Relaxed structures: InGaAsSb

In InGaAsSb, every As atom was replaced by N or P. Each began in the structure of InGaAsSb, and the atoms and the lattice relaxed within its symmetry.

InGaAsSb (P4mm), relaxed in PBEsol (VASP):
{"group": "P4mm", "cell": {"a": 3.802, "c": 6.977}, "sites": [["As", "1b", 0.5, 0.5, 0.4057], ["Ga", "1a", 0, 0, 0.3517], ["In", "1a", 0, 0, 0.9629], ["Sb", "1b", 0.5, 0.5, 0.7798]]}

InGaAsSb (P4mm), relaxed in optB88-vdW (SIESTA):
{"group": "P4mm", "cell": {"a": 3.964, "c": 7.096}, "sites": [["As", "1b", 0.5, 0.5, 0.4109], ["Ga", "1a", 0, 0, 0.3474], ["In", "1a", 0, 0, 0.9553], ["Sb", "1b", 0.5, 0.5, 0.7864]]}

InGaPSb (P4mm), relaxed in r2SCAN (VASP):
{"group": "P4mm", "cell": {"a": 3.751, "c": 6.983}, "sites": [["Ga", "1a", 0, 0, 0.3532], ["In", "1a", 0, 0, 0.9628], ["P", "1b", 0.5, 0.5, 0.4136], ["Sb", "1b", 0.5, 0.5, 0.7704]]}

InGaPSb (P4mm), relaxed in PBEsol (VASP):
{"group": "P4mm", "cell": {"a": 3.675, "c": 7.036}, "sites": [["Ga", "1a", 0, 0, 0.362], ["In", "1a", 0, 0, 0.9735], ["P", "1b", 0.5, 0.5, 0.4039], ["Sb", "1b", 0.5, 0.5, 0.7607]]}

InGaPSb (P4mm), relaxed in optB88-vdW (SIESTA):
{"group": "P4mm", "cell": {"a": 3.839, "c": 7.156}, "sites": [["Ga", "1a", 0, 0, 0.3592], ["In", "1a", 0, 0, 0.9667], ["P", "1b", 0.5, 0.5, 0.4085], ["Sb", "1b", 0.5, 0.5, 0.7656]]}

InGaPSb (P4mm), held on the lattice of InGaAsSb, relaxed in r2SCAN (VASP):
{"group": "P4mm", "cell": {"a": 3.861, "c": 6.976}, "sites": [["Ga", "1a", 0, 0, 0.3491], ["In", "1a", 0, 0, 0.9553], ["P", "1b", 0.5, 0.5, 0.4186], ["Sb", "1b", 0.5, 0.5, 0.777]]}

InGaPSb (P4mm), held on the lattice of InGaAsSb, relaxed in PBEsol (VASP):
{"group": "P4mm", "cell": {"a": 3.802, "c": 6.977}, "sites": [["Ga", "1a", 0, 0, 0.3596], ["In", "1a", 0, 0, 0.9638], ["P", "1b", 0.5, 0.5, 0.4089], ["Sb", "1b", 0.5, 0.5, 0.7678]]}

InGaPSb (P4mm), held on the lattice of InGaAsSb, relaxed in optB88-vdW (SIESTA):
{"group": "P4mm", "cell": {"a": 3.965, "c": 7.096}, "sites": [["Ga", "1a", 0, 0, 0.356], ["In", "1a", 0, 0, 0.9576], ["P", "1b", 0.5, 0.5, 0.4135], ["Sb", "1b", 0.5, 0.5, 0.7729]]}
